Relaxed structures: In4Ga4P3As5

One point defect at a time was put into In4Ga4P3As5: In-on-As antisite (site 3 of 5); Ga interstitial. The perfect cell has 48 atoms. Its lattice was held, and the atoms relaxed.

In4Ga4P3As5 (P3m1), relaxed in r2SCAN:
{"group": "P3m1", "cell": {"a": 4.093, "c": 27.126}, "sites": [["As", "1a", 0, 0, 0.71], ["As", "1a", 0, 0, 0.9647], ["As", "1c", "2/3", "1/3", 0.0988], ["As", "1c", "2/3", "1/3", 0.5904], ["As", "1c", "2/3", "1/3", 0.8451], ["Ga", "1a", 0, 0, 0.3721], ["Ga", "1a", 0, 0, 0.6197], ["Ga", "1a", 0, 0, 0.8743], ["Ga", "1c", "2/3", "1/3", 0.2576], ["In", "1a", 0, 0, 0.1366], ["In", "1c", "2/3", "1/3", 0.0022], ["In", "1c", "2/3", "1/3", 0.4929], ["In", "1c", "2/3", "1/3", 0.7477], ["P", "1a", 0, 0, 0.231], ["P", "1a", 0, 0, 0.4595], ["P", "1c", "2/3", "1/3", 0.3454]]}

In4Ga4P3As5 (P3m1), relaxed in PBEsol:
{"group": "P3m1", "cell": {"a": 4.081, "c": 27.034}, "sites": [["As", "1a", 0, 0, 0.7097], ["As", "1a", 0, 0, 0.9648], ["As", "1b", "1/3", "2/3", 0.0993], ["As", "1b", "1/3", "2/3", 0.59], ["As", "1b", "1/3", "2/3", 0.845], ["Ga", "1a", 0, 0, 0.3716], ["Ga", "1a", 0, 0, 0.619], ["Ga", "1a", 0, 0, 0.874], ["Ga", "1b", "1/3", "2/3", 0.2578], ["In", "1a", 0, 0, 0.1375], ["In", "1b", "1/3", "2/3", 0.0028], ["In", "1b", "1/3", "2/3", 0.4924], ["In", "1b", "1/3", "2/3", 0.7475], ["P", "1a", 0, 0, 0.2316], ["P", "1a", 0, 0, 0.4592], ["P", "1b", "1/3", "2/3", 0.3457]]}

In4Ga4P3As5 (P3m1), relaxed in r2SCAN+D3(BJ)-ATM:
{"group": "P3m1", "cell": {"a": 4.076, "c": 27.035}, "sites": [["As", "1a", 0, 0, 0.7099], ["As", "1a", 0, 0, 0.9646], ["As", "1c", "2/3", "1/3", 0.0988], ["As", "1c", "2/3", "1/3", 0.5904], ["As", "1c", "2/3", "1/3", 0.8451], ["Ga", "1a", 0, 0, 0.372], ["Ga", "1a", 0, 0, 0.6196], ["Ga", "1a", 0, 0, 0.8742], ["Ga", "1c", "2/3", "1/3", 0.2576], ["In", "1a", 0, 0, 0.1367], ["In", "1c", "2/3", "1/3", 0.0023], ["In", "1c", "2/3", "1/3", 0.4929], ["In", "1c", "2/3", "1/3", 0.7478], ["P", "1a", 0, 0, 0.2311], ["P", "1a", 0, 0, 0.4594], ["P", "1c", "2/3", "1/3", 0.3455]]}

In4Ga4P3As5 (P3m1), relaxed in HSE03:
{"group": "P3m1", "cell": {"a": 4.107, "c": 27.141}, "sites": [["As", "1a", 0, 0, 0.0349], ["As", "1a", 0, 0, 0.2897], ["As", "1b", "1/3", "2/3", 0.1549], ["As", "1b", "1/3", "2/3", 0.4097], ["As", "1b", "1/3", "2/3", 0.9009], ["Ga", "1a", 0, 0, 0.1257], ["Ga", "1a", 0, 0, 0.3805], ["Ga", "1a", 0, 0, 0.628], ["Ga", "1b", "1/3", "2/3", 0.7426], ["In", "1a", 0, 0, 0.8635], ["In", "1b", "1/3", "2/3", 0.2524], ["In", "1b", "1/3", "2/3", 0.5074], ["In", "1b", "1/3", "2/3", 0.9977], ["P", "1a", 0, 0, 0.5404], ["P", "1a", 0, 0, 0.7691], ["P", "1b", "1/3", "2/3", 0.6545]]}

In4Ga4P3As5 (P3m1), relaxed in HSE06:
{"group": "P3m1", "cell": {"a": 4.101, "c": 27.112}, "sites": [["As", "1a", 0, 0, 0.035], ["As", "1a", 0, 0, 0.2897], ["As", "1b", "1/3", "2/3", 0.1549], ["As", "1b", "1/3", "2/3", 0.4097], ["As", "1b", "1/3", "2/3", 0.901], ["Ga", "1a", 0, 0, 0.1257], ["Ga", "1a", 0, 0, 0.3804], ["Ga", "1a", 0, 0, 0.628], ["Ga", "1b", "1/3", "2/3", 0.7426], ["In", "1a", 0, 0, 0.8635], ["In", "1b", "1/3", "2/3", 0.2524], ["In", "1b", "1/3", "2/3", 0.5073], ["In", "1b", "1/3", "2/3", 0.9977], ["P", "1a", 0, 0, 0.5403], ["P", "1a", 0, 0, 0.7692], ["P", "1b", "1/3", "2/3", 0.6545]]}

A neutral In-on-As antisite (site 3 of 5) in In4Ga4P3As5 (P3m1), 48-atom cell, spin-polarized, relaxed in r2SCAN:
{"group": "P31m", "cell": {"a": 7.089, "c": 27.126}, "sites": [["As", "1a", 0, 0, 0.0335], ["As", "2b", "1/3", "2/3", 0.0316], ["As", "2b", "1/3", "2/3", 0.29], ["As", "3c", 0, 0.3329, 0.8996], ["As", "3c", 0, 0.3374, 0.1506], ["As", "3c", 0, 0.3384, 0.4136], ["Ga", "1a", 0, 0, 0.1236], ["Ga", "1a", 0, 0, 0.3894], ["Ga", "1a", 0, 0, 0.6288], ["Ga", "2b", "1/3", "2/3", 0.1211], ["Ga", "2b", "1/3", "2/3", 0.3825], ["Ga", "2b", "1/3", "2/3", 0.6305], ["Ga", "3c", 0, 0.3328, 0.7431], ["In", "1a", 0, 0, 0.2973], ["In", "1a", 0, 0, 0.8625], ["In", "2b", "1/3", "2/3", 0.8627], ["In", "3c", 0, 0.3315, 0.9954], ["In", "3c", 0, 0.3353, 0.247], ["In", "3c", 0, 0.3376, 0.5105], ["P", "1a", 0, 0, 0.5416], ["P", "1a", 0, 0, 0.769], ["P", "2b", "1/3", "2/3", 0.544], ["P", "2b", "1/3", "2/3", 0.769], ["P", "3c", 0, 0.3326, 0.656]]}

A neutral In-on-As antisite (site 3 of 5) in In4Ga4P3As5 (P3m1), 48-atom cell, spin-polarized, relaxed in PBEsol:
{"group": "P31m", "cell": {"a": 7.068, "c": 27.034}, "sites": [["As", "1a", 0, 0, 0.0335], ["As", "2b", "1/3", "2/3", 0.0316], ["As", "2b", "1/3", "2/3", 0.2898], ["As", "3c", 0, 0.333, 0.8993], ["As", "3c", 0, 0.3371, 0.1508], ["As", "3c", 0, 0.3391, 0.4139], ["Ga", "1a", 0, 0, 0.124], ["Ga", "1a", 0, 0, 0.3912], ["Ga", "1a", 0, 0, 0.6289], ["Ga", "2b", "1/3", "2/3", 0.1215], ["Ga", "2b", "1/3", "2/3", 0.3824], ["Ga", "2b", "1/3", "2/3", 0.631], ["Ga", "3c", 0, 0.3327, 0.7428], ["In", "1a", 0, 0, 0.299], ["In", "1a", 0, 0, 0.8616], ["In", "2b", "1/3", "2/3", 0.8617], ["In", "3c", 0, 0.3315, 0.995], ["In", "3c", 0, 0.3321, 0.2474], ["In", "3c", 0, 0.3382, 0.5108], ["P", "1a", 0, 0, 0.5414], ["P", "1a", 0, 0, 0.7684], ["P", "2b", "1/3", "2/3", 0.5443], ["P", "2b", "1/3", "2/3", 0.7683], ["P", "3c", 0, 0.3324, 0.6556]]}

A neutral In-on-As antisite (site 3 of 5) in In4Ga4P3As5 (P3m1), 48-atom cell, spin-polarized, relaxed in r2SCAN+D3(BJ)-ATM:
{"group": "P31m", "cell": {"a": 7.059, "c": 27.035}, "sites": [["As", "1a", 0, 0, 0.0337], ["As", "2b", "1/3", "2/3", 0.0318], ["As", "2b", "1/3", "2/3", 0.29], ["As", "3c", 0, 0.3329, 0.8997], ["As", "3c", 0, 0.3373, 0.1507], ["As", "3c", 0, 0.3387, 0.4135], ["Ga", "1a", 0, 0, 0.1237], ["Ga", "1a", 0, 0, 0.3898], ["Ga", "1a", 0, 0, 0.6288], ["Ga", "2b", "1/3", "2/3", 0.1212], ["Ga", "2b", "1/3", "2/3", 0.3823], ["Ga", "2b", "1/3", "2/3", 0.6306], ["Ga", "3c", 0, 0.3328, 0.7431], ["In", "1a", 0, 0, 0.2977], ["In", "1a", 0, 0, 0.8623], ["In", "2b", "1/3", "2/3", 0.8625], ["In", "3c", 0, 0.3315, 0.9954], ["In", "3c", 0, 0.3342, 0.247], ["In", "3c", 0, 0.3378, 0.5104], ["P", "1a", 0, 0, 0.5415], ["P", "1a", 0, 0, 0.7689], ["P", "2b", "1/3", "2/3", 0.5441], ["P", "2b", "1/3", "2/3", 0.7689], ["P", "3c", 0, 0.3325, 0.6559]]}

A neutral Ga interstitial in In4Ga4P3As5 (P3m1), 48-atom cell, relaxed in r2SCAN:
{"group": "P31m", "cell": {"a": 7.089, "c": 27.126}, "sites": [["As", "3c", 0, 0.3338, 0.0345], ["As", "3c", 0, 0.3405, 0.2911], ["As", "3c", 0, 0.6668, 0.901], ["As", "3c", 0, 0.6676, 0.1526], ["As", "3c", 0, 0.6724, 0.4133], ["Ga", "1a", 0, 0, 0.3353], ["Ga", "3c", 0, 0.3335, 0.6313], ["Ga", "3c", 0, 0.3338, 0.1242], ["Ga", "3c", 0, 0.3458, 0.3849], ["Ga", "3c", 0, 0.6667, 0.744], ["In", "3c", 0, 0.3334, 0.8635], ["In", "3c", 0, 0.6671, 0.997], ["In", "3c", 0, 0.6674, 0.5115], ["In", "3c", 0, 0.6706, 0.2489], ["P", "3c", 0, 0.3334, 0.7696], ["P", "3c", 0, 0.3339, 0.5435], ["P", "3c", 0, 0.6667, 0.6563]]}

A neutral Ga interstitial in In4Ga4P3As5 (P3m1), 48-atom cell, relaxed in PBEsol:
{"group": "P31m", "cell": {"a": 7.068, "c": 27.034}, "sites": [["As", "3c", 0, 0.3339, 0.0344], ["As", "3c", 0, 0.3424, 0.2913], ["As", "3c", 0, 0.6668, 0.9007], ["As", "3c", 0, 0.6676, 0.1527], ["As", "3c", 0, 0.6756, 0.4134], ["Ga", "1a", 0, 0, 0.3359], ["Ga", "3c", 0, 0.3336, 0.6315], ["Ga", "3c", 0, 0.3338, 0.1244], ["Ga", "3c", 0, 0.3488, 0.385], ["Ga", "3c", 0, 0.6667, 0.744], ["In", "3c", 0, 0.3334, 0.863], ["In", "3c", 0, 0.6671, 0.9968], ["In", "3c", 0, 0.6679, 0.5116], ["In", "3c", 0, 0.6733, 0.2491], ["P", "3c", 0, 0.3334, 0.7692], ["P", "3c", 0, 0.3342, 0.5436], ["P", "3c", 0, 0.6668, 0.6561]]}

A neutral Ga interstitial in In4Ga4P3As5 (P3m1), 48-atom cell, relaxed in r2SCAN+D3(BJ)-ATM:
{"group": "P31m", "cell": {"a": 7.059, "c": 27.035}, "sites": [["As", "3c", 0, 0.3338, 0.0345], ["As", "3c", 0, 0.3408, 0.2913], ["As", "3c", 0, 0.6668, 0.9009], ["As", "3c", 0, 0.6677, 0.1526], ["As", "3c", 0, 0.6728, 0.4135], ["Ga", "1a", 0, 0, 0.3356], ["Ga", "3c", 0, 0.3335, 0.6314], ["Ga", "3c", 0, 0.3338, 0.1242], ["Ga", "3c", 0, 0.3461, 0.385], ["Ga", "3c", 0, 0.6667, 0.7439], ["In", "3c", 0, 0.3334, 0.8632], ["In", "3c", 0, 0.667, 0.9968], ["In", "3c", 0, 0.6673, 0.5115], ["In", "3c", 0, 0.6708, 0.2489], ["P", "3c", 0, 0.3333, 0.7694], ["P", "3c", 0, 0.3338, 0.5437], ["P", "3c", 0, 0.6667, 0.6563]]}

A neutral Ga interstitial in In4Ga4P3As5 (P3m1), 48-atom cell, relaxed in HSE06:
{"group": "P31m", "cell": {"a": 7.102, "c": 27.112}, "sites": [["As", "3c", 0, 0.3338, 0.0341], ["As", "3c", 0, 0.3413, 0.2908], ["As", "3c", 0, 0.6667, 0.9008], ["As", "3c", 0, 0.6677, 0.1528], ["As", "3c", 0, 0.6748, 0.4134], ["Ga", "1a", 0, 0, 0.3359], ["Ga", "3c", 0, 0.3336, 0.6314], ["Ga", "3c", 0, 0.3338, 0.1242], ["Ga", "3c", 0, 0.3486, 0.3849], ["Ga", "3c", 0, 0.6667, 0.7442], ["In", "3c", 0, 0.3334, 0.8635], ["In", "3c", 0, 0.667, 0.9968], ["In", "3c", 0, 0.6675, 0.5117], ["In", "3c", 0, 0.6715, 0.2491], ["P", "3c", 0, 0.3333, 0.7697], ["P", "3c", 0, 0.334, 0.5433], ["P", "3c", 0, 0.6668, 0.6563]]}
